PdNi2AuIn6 (Pm)

PdNi2AuIn6 was derived from PdNi2AgIn6 (Pm; itself made from Ni2In3 by substitution) by replacing Ag by Au.

Method
r2SCAN: meta-GGA DFT (VASP), gave the structure
SevenNet-0: machine-learned potential, relaxed for itself

Computing times, on virtual CPUs of a shared Intel Xeon server
Method | k-points | One run
r2SCAN (VASP) | 6×7×4 | 3 min on 12 CPUs
SevenNet-0 | n/a | under 1 s on 1 CPU
One run is the wall time to compute the 10-atom cell from scratch, at fixed geometry with those k-points, plus any analysis of its bands, orbitals and charges, which differs between methods.

The properties listed below are for a state with no moment on Ni. The density of states is a broadened average over interpolated bands, and can be 20% or more from the value at the Fermi level itself.

Structure
The crystal is monoclinic (Pm). Its primitive cell in POSCAR format:
PdNi2AuIn6
1.0
5.4821 0 0.0326
0 4.5108 0
0.0476 0 7.8479
Ni Pd Au In
2 1 1 6
Direct
0.1403 0.5 0.1623
0.862 0.5 0.8394
0.1609 0 0.6651
0.8275 0 0.335
0.3369 0 0.3235
0.6375 0.5 0.1496
0.0132 0 0.997
0.3569 0.5 0.8349
0.6557 0 0.6883
0.0089 0.5 0.5048

Properties
Property | r2SCAN | SevenNet-0
Formation energy (eV/atom) | −0.277 | −0.225
Volume per atom (Å³) | 19.41 | 20.01
Bulk modulus (GPa) | n/a | 81
Density of states at E_F (states/eV per atom) | 0.24 | n/a

It has no band gap in r2SCAN, and the states at the Fermi level are mainly Ni d and In p.

Stability
At 0 K, SevenNet-0 finds no imaginary vibration in a supercell of 80 atoms.